Crystal record: HfZrSi (P4/nmm)

This crystal was built from HfTiSi (P4/nmm) by replacing Ti by Zr.

Our DFT code relaxed the cell in r2SCAN, with our DFT code's soft PAW datasets, plane waves to 500 eV, Gaussian smearing of 0.1 eV. A copy was also relaxed with the hybrid HSE06 (our DFT code), PBEsol (our DFT code) and the machine-learned potential PET-OMat-S.

Computing times, on virtual CPUs of a shared AMD EPYC server
Method | k-points | One run
r2SCAN (our DFT code) | 11×11×6 | 55 s on 1 CPU
r2SCAN (VASP) | 11×11×6 | not given
PBEsol (our DFT code) | 11×11×6 | 44 s on 1 CPU
r2SCAN+rVV10 (our DFT code) | 11×11×6 | 42 s on 1 CPU
HSE06 (our DFT code) | 9×9×5 | 90 s on 6 CPUs
HISS (our DFT code) | 9×9×5 | 1.8 min on 6 CPUs
PET-OMat-S | n/a | under 1 s on 1 CPU
One run is the wall time to compute the 6-atom cell from scratch, at fixed geometry with those k-points, plus any analysis of its bands, orbitals and charges, which differs between methods.

HSE06 tends to make a metal's bands too wide and its moments too large, so a GGA is often nearer to measurement. The density of states is a broadened average over interpolated bands, and can be 20% or more from the value at the Fermi level itself.

The crystal is tetragonal (P4/nmm). Its primitive cell in POSCAR format:
HfZrSi
1.0
2.7545 0 2.7545
2.7545 0 -2.7545
0 7.5736 0
Si Zr Hf
2 2 2
Direct
0.5 0 0.7243
0 0.5 0.2757
0 0 0
0.5 0.5 0
0.5 0 0.3635
0 0.5 0.6365

Property | r2SCAN | HSE06 | PBEsol | PET-OMat-S
Formation energy (eV/atom) | −0.634 | −0.651 | −0.664 | −0.588
Volume per atom (Å³) | 19.15 | 19.18 | 18.64 | 19.32
Bulk modulus (GPa) | n/a | 128 | 132 | 124
Density of states at E_F (states/eV per atom) | 0.59 | 0.51 | 0.56 | n/a
Shear modulus (GPa) | n/a | 64 | 68 | 39
Highest phonon at Γ (cm⁻¹) | 336 | 338 | 341 | 321

It has no band gap in r2SCAN, and the states at the Fermi level are mainly Zr d and Hf d. It has none in HSE06 or HISS either.

At 0 K, r2SCAN finds no imaginary vibration at the zone centre.